Crystal record: Sr4FePtO8 (Cmmm)

The starting structure is a calculated one, made by putting other elements into a structure from the Materials Project or the Crystallography Open Database and relaxing it with the learned potential PET-OMat.

How was it computed?
VASP relaxed the cell in r2SCAN, with PBE PAW potentials (O, Fe, Sr_sv, Pt), a 520 eV cutoff, Gaussian smearing of 0.1 eV. A copy was also relaxed with PBEsol (VASP) and the machine-learned potential CHGNet 0.3.0.

Computing times, on virtual CPUs of a shared Intel Xeon server
Method | k-points | One run
r2SCAN (VASP) | 7×7×6 | not given
r2SCAN (GPAW) | 7×7×6 | 27 min on 8 CPUs
PBEsol (VASP) | 7×7×6 | not given
r2SCAN-L (VASP) | 7×7×6 | not given
HSE06 (VASP) | 4×4×3 | not given
CHGNet 0.3.0 | n/a | under 1 s on 1 CPU
PBEsol+DMFT (w2dynamics) | 8×6×8 | not given
One run is the wall time to compute the 14-atom cell from scratch, at fixed geometry with those k-points, plus any analysis of its bands, orbitals and charges, which differs between methods. DMFT's k-points and times are for primitive cells, which can have fewer atoms, and one run covers its bands and all the iterations of its loop.

r2SCAN tends to overstate a metal's moments. r2SCAN often misses the gap of magnetic compounds like this one. The density of states is a broadened average over interpolated bands, and can be 20% or more from the value at the Fermi level itself. The spins were started parallel, and another order may lie lower.

Where are the atoms?
The crystal is orthorhombic (Cmmm). Its primitive cell in extended XYZ format, in Å:
14
Lattice="2.768 -6.2297 0 2.768 6.2297 0 0 0 5.5419" pbc="T T T"
O 2.768 -4.304 0
O 2.768 4.304 0
O 2.768 -2.047 2.771
O 2.768 2.047 2.771
O 1.365 0 1.355
O 4.171 0 4.187
O 4.171 0 1.355
O 1.365 0 4.187
Fe 0 0 0
Sr 2.768 -1.788 0
Sr 2.768 1.788 0
Sr 2.768 -4.457 2.771
Sr 2.768 4.457 2.771
Pt 2.768 0 2.771

What does the calculation predict?
Formation energy (eV/atom): r2SCAN gives −2.339, PBEsol gives −2.172
Spin moment per atom (μB): r2SCAN gives 0.30, PBEsol gives 0.28
Volume per atom (Å³): r2SCAN gives 13.65, PBEsol gives 13.34, CHGNet 0.3.0 gives 14.17
Density of states within 0.4 eV of E_F (states/eV per atom): r2SCAN gives 0.29, PBEsol gives 0.25

It has no band gap in r2SCAN, and the states at the Fermi level are mainly O p and Pt d. Dynamical mean-field theory (PBEsol+DMFT in w2dynamics; U = 7.2 eV and J = 0.82 eV on Fe d; a static U of 8 eV on O p) describes the paramagnet at 600 K. Such results depend on U and J, and some true Mott insulators stay metals. The paramagnet is a bad metal with frozen moments, and no quasiparticles at the Fermi level. It has unscreened d moments of up to 3.8 μB.

What is known of its stability?
At 0 K, CHGNet 0.3.0 finds it unstable, with imaginary vibration at the zone centre (down to 105i cm⁻¹).